Relaxed structures: PdPt

In PdPt, every Pd atom was replaced by Fe or Co. Each began in the structure of PdPt, and the atoms and the lattice relaxed within its symmetry.

CoPt (P4/mmm), held on the lattice of PdPt, spin-polarized, relaxed in PBEsol (VASP):
{"group": "P4/mmm", "cell": {"a": 2.753, "c": 3.884}, "sites": [["Co", "1d", 0.5, 0.5, 0.5], ["Pt", "1a", 0, 0, 0]]}
